Relaxed structures: GaAl2AsSb2

Biaxial strain was applied to GaAl2AsSb2 in the (0001) plane. Positive strain is tensile. Indices refer to the conventional cell of the ordered crystal (P3m1). The atoms and the rest of the lattice relaxed, so that the only stress is the imposed one.

GaAl2AsSb2 (P3m1), -0.75% biaxial strain in the (0001) plane, relaxed in PBE (VASP):
{"group": "P3m1", "cell": {"a": 4.256, "c": 10.532}, "sites": [["Al", "1b", "1/3", "2/3", 0.0136], ["Al", "1c", "2/3", "1/3", 0.3207], ["As", "1b", "1/3", "2/3", 0.2503], ["Ga", "1a", 0, 0, 0.6675], ["Sb", "1a", 0, 0, 0.9214], ["Sb", "1c", "2/3", "1/3", 0.5765]]}

GaAl2AsSb2 (P3m1), -1.5% biaxial strain in the (0001) plane, relaxed in PBE (VASP):
{"group": "P3m1", "cell": {"a": 4.224, "c": 10.571}, "sites": [["Al", "1b", "1/3", "2/3", 0.0143], ["Al", "1c", "2/3", "1/3", 0.3211], ["As", "1b", "1/3", "2/3", 0.25], ["Ga", "1a", 0, 0, 0.668], ["Sb", "1a", 0, 0, 0.9207], ["Sb", "1c", "2/3", "1/3", 0.5759]]}

GaAl2AsSb2 (P3m1), -2.25% biaxial strain in the (0001) plane, relaxed in PBE (VASP):
{"group": "P3m1", "cell": {"a": 4.192, "c": 10.611}, "sites": [["Al", "1b", "1/3", "2/3", 0.0149], ["Al", "1c", "2/3", "1/3", 0.3216], ["As", "1b", "1/3", "2/3", 0.2496], ["Ga", "1a", 0, 0, 0.6686], ["Sb", "1a", 0, 0, 0.92], ["Sb", "1c", "2/3", "1/3", 0.5753]]}

GaAl2AsSb2 (P3m1), -2.25% biaxial strain in the (0001) plane, other dimensions held, relaxed in PBE (VASP):
{"group": "P3m1", "cell": {"a": 4.192, "c": 10.494}, "sites": [["Al", "1b", "1/3", "2/3", 0.0145], ["Al", "1c", "2/3", "1/3", 0.321], ["As", "1b", "1/3", "2/3", 0.2503], ["Ga", "1a", 0, 0, 0.6681], ["Sb", "1a", 0, 0, 0.9204], ["Sb", "1c", "2/3", "1/3", 0.5756]]}
